Relaxed structures: Pd3Co

Biaxial strain was applied to Pd3Co in the (0001) plane. Positive strain is tensile. The atoms and the rest of the lattice relaxed, so that the only stress is the imposed one.

Pd3Co (P63/mmc), spin-polarized, relaxed in PBEsol (VASP):
{"group": "P6_3/mmc", "cell": {"a": 5.383, "c": 4.381}, "sites": [["Co", "2c", "1/3", "2/3", 0.25], ["Pd", "6h", 0.1696, 0.3392, 0.75]]}

Pd3Co (P63/mmc), -0.75% biaxial strain in the (0001) plane, spin-polarized, relaxed in PBEsol (VASP):
{"group": "P6_3/mmc", "cell": {"a": 5.342, "c": 4.408}, "sites": [["Co", "2c", "1/3", "2/3", 0.25], ["Pd", "6h", 0.1693, 0.3387, 0.75]]}

Pd3Co (P63/mmc), +0.75% biaxial strain in the (0001) plane, spin-polarized, relaxed in PBEsol (VASP):
{"group": "P6_3/mmc", "cell": {"a": 5.423, "c": 4.352}, "sites": [["Co", "2c", "1/3", "2/3", 0.25], ["Pd", "6h", 0.1699, 0.3398, 0.75]]}

Pd3Co (P63/mmc), +1.5% biaxial strain in the (0001) plane, spin-polarized, relaxed in PBEsol (VASP):
{"group": "P6_3/mmc", "cell": {"a": 5.463, "c": 4.323}, "sites": [["Co", "2c", "1/3", "2/3", 0.25], ["Pd", "6h", 0.1702, 0.3405, 0.75]]}

Pd3Co (P63/mmc), +1.5% biaxial strain in the (0001) plane, other dimensions held, spin-polarized, relaxed in PBEsol (VASP):
{"group": "P6_3/mmc", "cell": {"a": 5.463, "c": 4.38}, "sites": [["Co", "2c", "1/3", "2/3", 0.25], ["Pd", "6h", 0.17, 0.34, 0.75]]}
